Relaxed structures: Cd2STe

In Cd2STe, every Cd atom was replaced by Zn, Ge, Hg or Pb. Each began in the structure of Cd2STe, and the atoms and the lattice relaxed within its symmetry.

Cd2STe (I-42d), relaxed in optPBE-vdW (VASP):
{"group": "I-42d", "cell": {"a": 6.299, "c": 12.539}, "sites": [["Cd", "8d", 0.2143, 0.75, 0.625], ["S", "4b", 0, 0, 0.5], ["Te", "4a", 0, 0, 0]]}

Cd2STe (I-42d), relaxed in r2SCAN+SOC (our DFT code):
{"group": "I-42d", "cell": {"a": 6.216, "c": 12.383}, "sites": [["Cd", "8d", 0.2134, 0.75, 0.625], ["S", "4b", 0, 0, 0.5], ["Te", "4a", 0, 0, 0]]}

Cd2STe (I-42d), relaxed in LDA (SIESTA):
{"group": "I-42d", "cell": {"a": 6.073, "c": 12.035}, "sites": [["Cd", "8d", 0.2111, 0.75, 0.625], ["S", "4b", 0, 0, 0.5], ["Te", "4a", 0, 0, 0]]}

Zn2STe (I-42d), relaxed in r2SCAN+SOC (our DFT code):
{"group": "I-42d", "cell": {"a": 5.751, "c": 11.466}, "sites": [["S", "4b", 0, 0, 0.5], ["Te", "4a", 0, 0, 0], ["Zn", "8d", 0.2096, 0.75, 0.625]]}

Ge2STe (I-42d), unstable to distortion according to a learned potential, relaxed in PBEsol (our DFT code):
{"group": "I-42d", "cell": {"a": 7.114, "c": 7.565}, "sites": [["Ge", "8d", 0.2137, 0.75, 0.625], ["S", "4b", 0, 0, 0.5], ["Te", "4a", 0, 0, 0]]}

Ge2STe (I-42d), unstable to distortion according to a learned potential, relaxed in r2SCAN+SOC (our DFT code):
{"group": "I-42d", "cell": {"a": 7.137, "c": 8.129}, "sites": [["Ge", "8d", 0.2148, 0.75, 0.625], ["S", "4b", 0, 0, 0.5], ["Te", "4a", 0, 0, 0]]}

Ge2STe (I-42d), unstable to distortion according to a learned potential, relaxed in HSE06 (our DFT code):
{"group": "I-42d", "cell": {"a": 7.152, "c": 8.063}, "sites": [["Ge", "8d", 0.2141, 0.75, 0.625], ["S", "4b", 0, 0, 0.5], ["Te", "4a", 0, 0, 0]]}

Pb2STe (I-42d), unstable to distortion according to a learned potential, relaxed in optPBE-vdW (VASP):
{"group": "I-42d", "cell": {"a": 6.982, "c": 13.978}, "sites": [["Pb", "8d", 0.2122, 0.75, 0.625], ["S", "4b", 0, 0, 0.5], ["Te", "4a", 0, 0, 0]]}

Pb2STe (I-42d), unstable to distortion according to a learned potential, relaxed in HSE06 (our DFT code):
{"group": "I-42d", "cell": {"a": 6.944, "c": 13.805}, "sites": [["Pb", "8d", 0.213, 0.75, 0.625], ["S", "4b", 0, 0, 0.5], ["Te", "4a", 0, 0, 0]]}

Pb2STe (I-42d), unstable to distortion according to a learned potential, relaxed in LDA (SIESTA):
{"group": "I-42d", "cell": {"a": 6.772, "c": 13.769}, "sites": [["Pb", "8d", 0.2126, 0.75, 0.625], ["S", "4b", 0, 0, 0.5], ["Te", "4a", 0, 0, 0]]}

Hg2STe (I-42d), held on the lattice of Cd2STe, relaxed in r2SCAN (our DFT code):
{"group": "I-42d", "cell": {"a": 6.216, "c": 12.387}, "sites": [["Hg", "8d", 0.2161, 0.75, 0.625], ["S", "4b", 0, 0, 0.5], ["Te", "4a", 0, 0, 0]]}

Hg2STe (I-42d), held on the lattice of Cd2STe, relaxed in PBEsol (our DFT code):
{"group": "I-42d", "cell": {"a": 6.158, "c": 12.249}, "sites": [["Hg", "8d", 0.2156, 0.75, 0.625], ["S", "4b", 0, 0, 0.5], ["Te", "4a", 0, 0, 0]]}

Hg2STe (I-42d), held on the lattice of Cd2STe, relaxed in HSE06 (our DFT code):
{"group": "I-42d", "cell": {"a": 6.228, "c": 12.381}, "sites": [["Hg", "8d", 0.2171, 0.75, 0.625], ["S", "4b", 0, 0, 0.5], ["Te", "4a", 0, 0, 0]]}
